Cubic Be4FeSi from first principles

The starting structure is a calculated one from the Alexandria database (agm003202348).

We optimised the atoms and lattice with plane-wave r2SCAN in VASP, keeping the symmetry. We then ran the hybrid HSE06 (VASP) and RPA@r2SCAN (VASP) on the result. For comparison we relaxed it with PBEsol (GPAW).

Computing times, on virtual CPUs of a shared Intel Xeon server
Method | k-points | One run
r2SCAN (VASP) | 10×10×10 | not given
r2SCAN (GPAW) | 10×10×10 | 2.6 min on 2 CPUs
PBEsol (GPAW) | 10×10×10 | 25 s on 2 CPUs
LAK (VASP) | 10×10×10 | not given
HSE06 (VASP) | 6×6×6 | not given
B1WC (VASP) | 4×4×4 | not given
RPA@r2SCAN (VASP) | n/a | not given
PBEsol+DMFT (w2dynamics) | 18×18×18 | not given
One run is the wall time to compute the 6-atom cell from scratch, at fixed geometry with those k-points, plus any analysis of its bands, orbitals and charges, which differs between methods. Semilocal runs correct the energies, forces and stresses of B1WC (VASP) for a coarse k-mesh, and a single run's time leaves them out. The RPA's time for a cell covers about twenty starts of its program, on the primitive cell and several k-meshes, which count as one run. DMFT's k-points and times are for primitive cells, which can have fewer atoms, and one run covers its bands and all the iterations of its loop.

The properties listed below are for a state with no moment on Fe. The RPA's numerical error is about 5 meV per atom in a crystal with a clear gap and 15 in one without, or at times three times that, so it doesn't resolve smaller differences. Its formation energies count from magnetic elements whose own energies can be 0.1 to 0.2 eV per atom off.

data_Be4FeSi
_symmetry_space_group_name_H-M 'F-43m'
_symmetry_Int_Tables_number 216
_cell_length_a 5.812
_cell_length_b 5.812
_cell_length_c 5.812
_cell_angle_alpha 90
_cell_angle_beta 90
_cell_angle_gamma 90
loop_
_atom_site_label
_atom_site_fract_x
_atom_site_fract_y
_atom_site_fract_z
Be1 0.1257 0.1257 0.6257
Si1 0.25 0.25 0.25
Fe1 0 0 0

At 0 K, PBEsol finds no imaginary vibration at the zone centre.

Band gap (eV): r2SCAN gives 0.86, HSE06 gives 1.23, PBEsol gives 0.72
Formation energy (eV/atom): r2SCAN gives −0.165, PBEsol gives −0.277, RPA@r2SCAN gives −0.201
Volume per atom (Å³): r2SCAN gives 8.18, PBEsol gives 8.28
Bulk modulus (GPa): r2SCAN gives 186, PBEsol gives 181
Harmonic-mean hole mass (m_e): r2SCAN gives 1.61
Shear modulus (GPa): r2SCAN gives 174, PBEsol gives 159

In r2SCAN the gap is indirect; the valence edge is mainly Fe d; the conduction edge is mainly Fe d. The hybrid B1WC in the program VASP disagrees on the band gap, giving 1.60 eV. Dynamical mean-field theory (PBEsol+DMFT in w2dynamics; U = 6.6 eV and J = 0.82 eV on Fe d) describes the paramagnet at 600 K. Such results depend on U and J, and a gap is typically 0.6 eV off. The paramagnet is an insulator, whose states are 62% Fe d just below the gap and 53% just above. It has a gap of about 0.7 eV and no large unscreened d moment.